Relaxed structures: GaAs

Hydrostatic pressure was applied to GaAs. The atoms and the lattice relaxed at each pressure.

GaAs (F-43m), relaxed in PBE+D3 (CP2K):
{"group": "F-43m", "cell": {"a": 5.715}, "sites": [["As", "4c", 0.25, 0.25, 0.25], ["Ga", "4a", 0, 0, 0]]}

GaAs (F-43m), at 1.5 GPa, relaxed in PBE (VASP):
{"group": "F-43m", "cell": {"a": 5.703}, "sites": [["As", "4c", 0.25, 0.25, 0.25], ["Ga", "4a", 0, 0, 0]]}

GaAs (F-43m), at 1.5 GPa, relaxed in r2SCAN (VASP):
{"group": "F-43m", "cell": {"a": 5.63}, "sites": [["As", "4c", 0.25, 0.25, 0.25], ["Ga", "4a", 0, 0, 0]]}

GaAs (F-43m), at 1.5 GPa, relaxed in PBE+D3 (CP2K):
{"group": "F-43m", "cell": {"a": 5.674}, "sites": [["As", "4c", 0.25, 0.25, 0.25], ["Ga", "4a", 0, 0, 0]]}

GaAs (F-43m), at 3 GPa, relaxed in PBEsol (Quantum ESPRESSO):
{"group": "F-43m", "cell": {"a": 5.589}, "sites": [["As", "4c", 0.25, 0.25, 0.25], ["Ga", "4a", 0, 0, 0]]}

GaAs (F-43m), at 3 GPa, relaxed in PBE+D3 (CP2K):
{"group": "F-43m", "cell": {"a": 5.636}, "sites": [["As", "4c", 0.25, 0.25, 0.25], ["Ga", "4a", 0, 0, 0]]}

GaAs (F-43m), at 6 GPa, relaxed in PBE+D3 (CP2K):
{"group": "F-43m", "cell": {"a": 5.569}, "sites": [["As", "4c", 0.25, 0.25, 0.25], ["Ga", "4a", 0, 0, 0]]}
